Relaxed structures: La8As3P3N

One point defect at a time was put into La8As3P3N: As vacancy; La vacancy (5-fold site). The perfect cell has 30 atoms. Its lattice was held, and the atoms relaxed.

A neutral As vacancy in La8As3P3N (R-3m), 30-atom cell, relaxed in r2SCAN:
{"group": "C2/m", "cell": {"a": 14.731, "b": 8.505, "c": 14.852, "beta": 109.31}, "sites": [["As", "2d", 0, 0.5, 0.5], ["As", "4e", 0.25, 0.25, 0], ["As", "4f", 0.25, 0.25, 0.5], ["La", "4i", 0.1169, 0, 0.3811], ["La", "4i", 0.1241, 0, 0.8713], ["La", "4i", 0.1251, 0.5, 0.3725], ["La", "4i", 0.1309, 0.5, 0.8611], ["La", "8j", 0.1295, 0.2618, 0.6324], ["La", "8j", 0.148, 0.2181, 0.1496], ["N", "4i", 0.2468, 0.5, 0.7707], ["P", "4i", 0.2485, 0, 0.7526], ["P", "8j", 0.0025, 0.2466, 0.2489]]}

A neutral As vacancy in La8As3P3N (R-3m), 30-atom cell, relaxed in PBEsol (doubtful: this method may have relaxed the cell to another structure than the given one):
{"group": "C2/m", "cell": {"a": 14.522, "b": 8.385, "c": 14.689, "beta": 109.24}, "sites": [["As", "2d", 0, 0.5, 0.5], ["As", "4e", 0.25, 0.25, 0], ["As", "4f", 0.25, 0.25, 0.5], ["La", "4i", 0.1245, 0.5, 0.3715], ["La", "4i", 0.1246, 0, 0.8705], ["La", "4i", 0.1312, 0.5, 0.8623], ["La", "4i", 0.1328, 0, 0.3643], ["La", "8j", 0.1353, 0.2716, 0.6388], ["La", "8j", 0.1442, 0.2213, 0.146], ["N", "4i", 0.2493, 0, 0.2467], ["P", "4i", 0.2498, 0.5, 0.2464], ["P", "8j", 0.0012, 0.2486, 0.248]]}

A neutral La vacancy (5-fold site) in La8As3P3N (R-3m), 30-atom cell, relaxed in r2SCAN:
29
Lattice="-4.2524 7.3653 0 8.5047 0 0 0 -4.9102 -14.0166" pbc="T T T"
P -2.125 -1.222 -14.008
P -0.005 2.452 -14.008
La 0.015 -2.671 -12.432
La -2.27 1.311 -12.45
La 2.321 1.323 -12.432
La 4.263 -2.461 -12.301
As 4.322 0.003 -10.515
As -2.093 3.621 -10.515
As 2.137 3.676 -10.479
La 2.229 -1.287 -8.671
La 4.252 2.455 -8.66
La 6.163 -1.422 -8.436
La 0.061 2.739 -8.436
N 3.959 -2.286 -7.251
P 0.082 -2.424 -7.053
P 2.14 1.141 -7.053
P -2.118 1.223 -6.98
La 4.261 -0.355 -5.529
La -1.814 3.853 -5.529
La 0.013 -0.008 -5.268
As 6.358 -1.145 -3.459
As -0.082 2.432 -3.459
As -2.117 6.133 -3.509
La 0.023 4.897 -1.733
La 1.893 1.117 -1.55
La 6.582 1.11 -1.518
La 4.232 5.167 -1.55
P 2.14 3.675 0
N -4.234 7.355 -0.005

A neutral La vacancy (5-fold site) in La8As3P3N (R-3m), 30-atom cell, relaxed in PBEsol:
29
Lattice="-4.1923 7.2612 0 8.3845 0 0 0 -4.8408 -13.8686" pbc="T T T"
P -2.091 -1.21 -13.862
P 2.109 -1.218 -13.861
P 0.002 2.416 -13.862
N -4.174 2.41 -13.848
La 0.016 -2.657 -12.326
La -2.257 1.303 -12.347
La 2.309 1.315 -12.326
La 4.207 -2.429 -12.172
As 4.269 -0.003 -10.397
As -2.056 3.566 -10.397
As 2.108 3.624 -10.365
La 2.184 -1.261 -8.581
La 4.2 2.416 -8.577
La 6.05 -1.407 -8.323
La 0.052 2.725 -8.323
N 3.892 -2.247 -7.182
P 0.075 -2.393 -6.973
P 2.11 1.132 -6.973
P -2.087 1.205 -6.906
La 4.195 -0.34 -5.464
La -1.8 3.798 -5.464
La 0.015 -0.009 -5.211
As -2.089 6.047 -3.467
As 6.271 -1.149 -3.438
As -0.062 2.405 -3.438
La 0.021 4.829 -1.702
La 1.881 1.105 -1.533
La 6.488 1.095 -1.511
La 4.176 5.08 -1.533
